Relaxed structures: Li2MnV3O8

One point defect at a time was put into Li2MnV3O8: Li vacancy (6-fold site); O vacancy (next to 1 Mn and 3 V). The perfect cell has 28 atoms. Its lattice was held, and the atoms relaxed.

Li2MnV3O8 (R3), spin-polarized, relaxed in PBE (VASP):
{"group": "R3", "cell": {"a": 5.795, "c": 14.809}, "sites": [["Li", "3a", 0, 0, 0.1191], ["Li", "3a", 0, 0, 0.503], ["Mn", "3a", 0, 0, 0.8742], ["O", "3a", 0, 0, 0.2529], ["O", "3a", 0, 0, 0.738], ["O", "9b", 0.0235, 0.5116, 0.2636], ["O", "9b", 0.1789, 0.3584, 0.073], ["V", "9b", 0.0207, 0.5096, 0.0002]]}

A neutral Li vacancy (6-fold site) in Li2MnV3O8 (R3), 28-atom cell, spin-polarized, relaxed in PBE (VASP):
27
Lattice="-2.8974 5.0185 0 5.7949 0 0 -2.8974 1.6728 -9.873" pbc="T T T"
O 0 3.346 -8.809
O -2.912 3.492 -8.786
O -4.212 5.794 -8.786
O -1.569 5.769 -8.786
Li 2.897 1.673 -8.103
Li -2.897 5.019 -7.338
Mn 0 3.346 -6.757
O 2.897 1.673 -6.122
O -0.007 1.54 -6.004
O 1.567 4.242 -6.004
O -1.56 4.255 -6.004
V -1.509 0.955 -4.928
V 2.825 3.234 -4.928
V -1.316 5.848 -4.928
O -1.523 2.466 -3.919
O 1.524 2.467 -3.919
O -2.897 5.019 -3.883
O -0.001 5.105 -3.919
Li 0 3.346 -3.148
Mn -2.897 5.019 -1.911
O 0 3.346 -1.107
O 1.495 0.889 -0.986
O 4.277 0.85 -0.986
O 2.92 3.279 -0.986
V -1.313 2.377 -0.004
V 1.495 2.693 -0.004
V -0.183 4.967 -0.004

A neutral O vacancy (next to 1 Mn and 3 V) in Li2MnV3O8 (R3), 28-atom cell, spin-polarized, relaxed in PBE (VASP):
27
Lattice="-2.8974 5.0185 0 5.7949 0 0 -2.8974 1.6728 -9.873" pbc="T T T"
V -4.206 4.158 -9.865
V -1.498 4.316 -9.865
V -2.989 6.582 -9.865
O -2.918 3.473 -8.757
O -4.225 5.809 -8.757
O -1.549 5.773 -8.757
Li 2.897 1.673 -8.105
Li -2.897 5.019 -7.361
Mn 0 3.346 -6.888
O 2.897 1.673 -6.134
O -0.002 1.566 -5.99
O -1.54 4.237 -5.99
O 1.542 4.234 -5.99
V 1.565 0.838 -4.949
V -1.509 0.936 -4.949
V 2.841 3.244 -4.949
O -1.561 2.445 -3.864
O 1.561 2.444 -3.864
O -2.897 5.019 -3.895
O 0 5.148 -3.864
Li 0 3.346 -3.189
Li 2.897 1.673 -2.414
Mn -2.897 5.019 -1.864
O 0 3.346 -1.203
O 1.551 0.912 -0.986
O 4.23 0.887 -0.986
O 2.911 3.219 -0.986
